Relaxed structures: MgCdSeTe

In MgCdSeTe, a fraction x of the Cd atoms was replaced by Zn. Every composition used one cell of 12 atoms with 3 of these sites, and the atoms and the lattice relaxed.

MgCdSeTe (R3m), relaxed in PBEsol (VASP):
{"group": "R3m", "cell": {"a": 4.41, "c": 21.542}, "sites": [["Cd", "3a", 0, 0, 0.4869], ["Mg", "3a", 0, 0, 0.0004], ["Se", "3a", 0, 0, 0.3642], ["Te", "3a", 0, 0, 0.8706]]}

MgCdSeTe (R3m), relaxed in TM (VASP):
{"group": "R3m", "cell": {"a": 4.396, "c": 21.62}, "sites": [["Cd", "3a", 0, 0, 0.4865], ["Mg", "3a", 0, 0, 0.0005], ["Se", "3a", 0, 0, 0.3639], ["Te", "3a", 0, 0, 0.8715]]}

MgCdSeTe (started in R3m), relaxed in MS-B86bl (VASP):
{"group": "Cm", "cell": {"a": 7.722, "b": 4.458, "c": 7.734, "beta": 109.44}, "sites": [["Cd", "2a", 0.4874, 0, 0.4618], ["Mg", "2a", 0.4998, 0.5, 0.9998], ["Se", "2a", 0.3646, 0, 0.0941], ["Te", "2a", 0.3704, 0.5, 0.6109]]}

MgCdSeTe (started in R3m), relaxed in PBEsol+D3 (SIESTA):
{"group": "Cm", "cell": {"a": 7.599, "b": 4.385, "c": 7.573, "beta": 109.56}, "sites": [["Cd", "2a", 0.0131, 0.5, 0.5398], ["Mg", "2a", 0.4996, 0.5, 0.9981], ["Se", "2a", 0.1361, 0.5, 0.9077], ["Te", "2a", 0.1291, 0, 0.3878]]}

Mg3ZnCd2Se3Te3 (Cm), relaxed in r2SCAN (GPAW):
{"group": "Cm", "cell": {"a": 7.582, "b": 13.144, "c": 7.555, "beta": 109.47}, "sites": [["Cd", "4b", 0.1539, 0.3326, 0.4634], ["Mg", "2a", 0.1673, 0.5, 0.9996], ["Mg", "4b", 0.1673, 0.1643, 0.0005], ["Se", "2a", 0.0368, 0, 0.1139], ["Se", "4b", 0.0316, 0.3323, 0.0903], ["Te", "2a", 0.0188, 0.5, 0.6044], ["Te", "4b", 0.0425, 0.1578, 0.6062], ["Zn", "2a", 0.1531, 0, 0.4611]]}

Mg3ZnCd2Se3Te3 (Cm), relaxed in MS-B86bl (VASP):
{"group": "Cm", "cell": {"a": 7.639, "b": 13.247, "c": 7.607, "beta": 109.37}, "sites": [["Cd", "4b", 0.1539, 0.3322, 0.4629], ["Mg", "2a", 0.1673, 0.5, 0.0004], ["Mg", "4b", 0.1655, 0.1642, 0.9996], ["Se", "2a", 0.037, 0, 0.1156], ["Se", "4b", 0.0301, 0.3324, 0.09], ["Te", "2a", 0.0217, 0.5, 0.6042], ["Te", "4b", 0.0416, 0.158, 0.6045], ["Zn", "2a", 0.1581, 0, 0.4655]]}

Mg3ZnCd2Se3Te3 (Cm), relaxed in HSE06 (VASP):
{"group": "Cm", "cell": {"a": 7.597, "b": 13.162, "c": 7.579, "beta": 109.54}, "sites": [["Cd", "4b", 0.1542, 0.3327, 0.4633], ["Mg", "2a", 0.1665, 0.5, 0.9992], ["Mg", "4b", 0.1669, 0.1645, 0], ["Se", "2a", 0.0359, 0, 0.1118], ["Se", "4b", 0.0313, 0.3324, 0.0904], ["Te", "2a", 0.0203, 0.5, 0.6059], ["Te", "4b", 0.0431, 0.1582, 0.6075], ["Zn", "2a", 0.1531, 0, 0.4603]]}

Mg3ZnCd2Se3Te3 (Cm), relaxed in PBEsol+D3 (SIESTA):
{"group": "Cm", "cell": {"a": 7.529, "b": 13.047, "c": 7.457, "beta": 109.54}, "sites": [["Cd", "4b", 0.1538, 0.3325, 0.4642], ["Mg", "2a", 0.1681, 0.5, 0.001], ["Mg", "4b", 0.1685, 0.1648, 0.0024], ["Se", "2a", 0.0355, 0, 0.1089], ["Se", "4b", 0.032, 0.3324, 0.0903], ["Te", "2a", 0.0193, 0.5, 0.6046], ["Te", "4b", 0.0417, 0.1583, 0.6067], ["Zn", "2a", 0.1517, 0, 0.4579]]}

Mg3Zn2CdSe3Te3 (Cm), relaxed in HSE06 (VASP):
{"group": "Cm", "cell": {"a": 7.515, "b": 13.018, "c": 7.486, "beta": 109.57}, "sites": [["Cd", "2a", 0.3448, 0.5, 0.5331], ["Mg", "2a", 0.333, 0, 0.0004], ["Mg", "4b", 0.3335, 0.3313, 0.0007], ["Se", "2a", 0.4681, 0.5, 0.9106], ["Se", "4b", 0.4641, 0.1658, 0.8906], ["Te", "2a", 0.4503, 0, 0.3981], ["Te", "4b", 0.4745, 0.3245, 0.399], ["Zn", "4b", 0.3465, 0.1662, 0.5387]]}

Mg3Zn2CdSe3Te3 (Cm), relaxed in PBEsol+D3 (SIESTA):
{"group": "Cm", "cell": {"a": 7.459, "b": 12.92, "c": 7.37, "beta": 109.63}, "sites": [["Cd", "2a", 0.3229, 0.5, 0.4703], ["Mg", "2a", 0.3352, 0, 0.0018], ["Mg", "4b", 0.3341, 0.3318, 0.001], ["Se", "2a", 0.1996, 0.5, 0.0915], ["Se", "4b", 0.2019, 0.1658, 0.1066], ["Te", "2a", 0.2159, 0, 0.6014], ["Te", "4b", 0.1912, 0.3246, 0.6], ["Zn", "4b", 0.3193, 0.1662, 0.4599]]}

MgZnSeTe (R3m), relaxed in PBEsol (VASP):
{"group": "R3m", "cell": {"a": 4.26, "c": 20.805}, "sites": [["Mg", "3a", 0, 0, 0.0005], ["Se", "3a", 0, 0, 0.6301], ["Te", "3a", 0, 0, 0.1352], ["Zn", "3a", 0, 0, 0.5122]]}

MgZnSeTe (started in R3m), relaxed in HSE06 (VASP):
{"group": "Cm", "cell": {"a": 7.429, "b": 4.288, "c": 7.411, "beta": 109.6}, "sites": [["Mg", "2a", 0.0007, 0, 0.0012], ["Se", "2a", 0.1308, 0.5, 0.8918], ["Te", "2a", 0.1343, 0, 0.4037], ["Zn", "2a", 0.012, 0.5, 0.5367]]}

MgZnSeTe (started in R3m), relaxed in PBEsol+D3 (SIESTA):
{"group": "Cm", "cell": {"a": 7.381, "b": 4.259, "c": 7.308, "beta": 109.7}, "sites": [["Mg", "2a", 0, 0, 0.0001], ["Se", "2a", 0.369, 0, 0.107], ["Te", "2a", 0.3653, 0.5, 0.5958], ["Zn", "2a", 0.4879, 0, 0.4637]]}
